Relaxed structures: LiNbRhIn

In LiNbRhIn, every In atom was replaced by Ga or Tl. Each began in the structure of LiNbRhIn, and the atoms and the lattice relaxed within its symmetry.

LiNbRhIn (F-43m), relaxed in WC (GPAW):
{"group": "F-43m", "cell": {"a": 6.289}, "sites": [["In", "4d", 0.25, 0.25, 0.75], ["Li", "4a", 0, 0, 0], ["Nb", "4c", 0.25, 0.25, 0.25], ["Rh", "4b", 0, 0, 0.5]]}

LiNbRhIn (F-43m), relaxed in MS-B86bl (VASP):
{"group": "F-43m", "cell": {"a": 6.308}, "sites": [["In", "4d", 0.25, 0.25, 0.75], ["Li", "4a", 0, 0, 0], ["Nb", "4c", 0.25, 0.25, 0.25], ["Rh", "4b", 0, 0, 0.5]]}

LiNbRhGa (F-43m), relaxed in WC (GPAW):
{"group": "F-43m", "cell": {"a": 6.09}, "sites": [["Ga", "4d", 0.25, 0.25, 0.75], ["Li", "4a", 0, 0, 0], ["Nb", "4c", 0.25, 0.25, 0.25], ["Rh", "4b", 0, 0, 0.5]]}

LiNbRhGa (F-43m), relaxed in MS-B86bl (VASP):
{"group": "F-43m", "cell": {"a": 6.104}, "sites": [["Ga", "4d", 0.25, 0.25, 0.75], ["Li", "4a", 0, 0, 0], ["Nb", "4c", 0.25, 0.25, 0.25], ["Rh", "4b", 0, 0, 0.5]]}

LiNbRhTl (F-43m), relaxed in WC (GPAW):
{"group": "F-43m", "cell": {"a": 6.336}, "sites": [["Li", "4a", 0, 0, 0], ["Nb", "4c", 0.25, 0.25, 0.25], ["Rh", "4b", 0, 0, 0.5], ["Tl", "4d", 0.25, 0.25, 0.75]]}

LiNbRhTl (F-43m), relaxed in MS-B86bl (VASP):
{"group": "F-43m", "cell": {"a": 6.347}, "sites": [["Li", "4a", 0, 0, 0], ["Nb", "4c", 0.25, 0.25, 0.25], ["Rh", "4b", 0, 0, 0.5], ["Tl", "4d", 0.25, 0.25, 0.75]]}
